Relaxed structures: Sr8BiSb5

One point defect at a time was put into Sr8BiSb5: Bi-on-Sb antisite (site 1 of 2); O interstitial. The perfect cell has 28 atoms. Its lattice was held, and the atoms relaxed.

Sr8BiSb5 (I-4), relaxed in r2SCAN:
{"group": "I-4", "cell": {"a": 10.037, "c": 10.014}, "sites": [["Bi", "2a", 0, 0, 0], ["Sb", "2c", 0, 0.5, 0.25], ["Sb", "8g", 0.1264, 0.2504, 0.6267], ["Sr", "8g", 0.0728, 0.1795, 0.3055], ["Sr", "8g", 0.0735, 0.3262, 0.9478]]}

Sr8BiSb5 (I-4), relaxed in PBEsol:
{"group": "I-4", "cell": {"a": 9.894, "c": 9.874}, "sites": [["Bi", "2a", 0, 0, 0], ["Sb", "2c", 0, 0.5, 0.25], ["Sb", "8g", 0.1263, 0.2504, 0.6269], ["Sr", "8g", 0.0734, 0.1789, 0.3052], ["Sr", "8g", 0.0739, 0.3268, 0.9484]]}

A neutral Bi-on-Sb antisite (site 1 of 2) in Sr8BiSb5 (I-4), 28-atom cell, relaxed in r2SCAN:
{"group": "P-4", "cell": {"a": 10.037, "c": 10.014}, "sites": [["Bi", "1c", 0.5, 0.5, 0], ["Bi", "2g", 0, 0.5, 0.2519], ["Sb", "1b", 0, 0, 0.5], ["Sb", "4h", 0.1272, 0.7498, 0.877], ["Sb", "4h", 0.2506, 0.3738, 0.6253], ["Sr", "4h", 0.0721, 0.6795, 0.5558], ["Sr", "4h", 0.073, 0.8256, 0.1982], ["Sr", "4h", 0.1755, 0.4255, 0.9455], ["Sr", "4h", 0.3249, 0.4257, 0.3053]]}

A neutral Bi-on-Sb antisite (site 1 of 2) in Sr8BiSb5 (I-4), 28-atom cell, relaxed in PBEsol:
{"group": "P-4", "cell": {"a": 9.894, "c": 9.874}, "sites": [["Bi", "1c", 0.5, 0.5, 0], ["Bi", "2g", 0, 0.5, 0.2518], ["Sb", "1b", 0, 0, 0.5], ["Sb", "4h", 0.1273, 0.7498, 0.8771], ["Sb", "4h", 0.2505, 0.3739, 0.6252], ["Sr", "4h", 0.0728, 0.679, 0.5555], ["Sr", "4h", 0.0736, 0.8263, 0.1987], ["Sr", "4h", 0.1749, 0.425, 0.9458], ["Sr", "4h", 0.3254, 0.4253, 0.3048]]}

A neutral O interstitial in Sr8BiSb5 (I-4), 28-atom cell, relaxed in r2SCAN (doubtful: a reported test of magnetic order or of stability may not show what is said of it):
29
Lattice="0 0 10.0138 -10.0374 0 0 0 -10.0374 0" pbc="T T T"
Sr -0.348 -4.042 0.392
Sr -9.323 -7.609 0.574
Bi -0.762 -0.867 0.559
O -8.802 -9.852 0.868
Sb -2.45 -6.402 1.223
Sb -7.249 -3.67 1.231
Sr -5.734 -6.665 1.94
Sr -4.091 -3.087 1.947
Sb -4.975 -9.931 2.645
Sr -8.13 -0.476 3.097
Sr -1.92 -9.093 3.296
Sb -1.009 -2.29 3.292
Sb -8.683 -7.29 3.701
Sr -1.61 -5.551 4.343
Sr -8.057 -4.111 4.408
Bi -4.82 -4.838 5.012
Sr -5.616 -8.072 5.565
Sr -4.399 -1.582 5.666
Sb -7.578 -1.066 6.421
Sb -2.377 -8.731 6.513
Sr -9.194 -8.008 6.756
Sr -0.729 -1.732 6.882
Sb -9.962 -4.861 7.211
Sr -3.11 -5.663 8.012
Sr -6.752 -4.196 8.036
Sb -6.385 -7.45 8.745
Sb -3.53 -2.392 8.816
Sr -3.54 -9.146 9.603
Sr -6.949 -0.644 9.677

A neutral O interstitial in Sr8BiSb5 (I-4), 28-atom cell, relaxed in PBEsol (doubtful: a reported test of magnetic order or of stability may not show what is said of it):
29
Lattice="0 0 9.8744 -9.8945 0 0 0 -9.8945 0" pbc="T T T"
Sr -9.241 -7.512 0.495
Sr -0.308 -4.02 0.457
Bi -0.81 -0.892 0.522
O -8.682 -9.699 0.825
Sb -2.457 -6.305 1.234
Sb -7.12 -3.57 1.245
Sr -5.694 -6.565 1.91
Sr -4.006 -3.057 1.926
Sb -4.903 -9.791 2.591
Sr -8.032 -0.478 3.023
Sr -1.875 -8.961 3.243
Sb -1.015 -2.276 3.298
Sb -8.591 -7.163 3.605
Sr -1.597 -5.485 4.32
Sr -7.955 -4.033 4.374
Bi -4.766 -4.779 4.95
Sr -5.531 -7.979 5.478
Sr -4.283 -1.564 5.564
Sb -7.435 -1.048 6.3
Sb -2.334 -8.597 6.426
Sr -9.043 -7.912 6.636
Sr -0.686 -1.715 6.801
Sb -9.807 -4.817 7.155
Sr -3.071 -5.581 7.923
Sr -6.641 -4.11 7.938
Sb -6.287 -7.317 8.609
Sb -3.452 -2.349 8.702
Sr -3.506 -9.002 9.462
Sr -6.848 -0.616 9.518
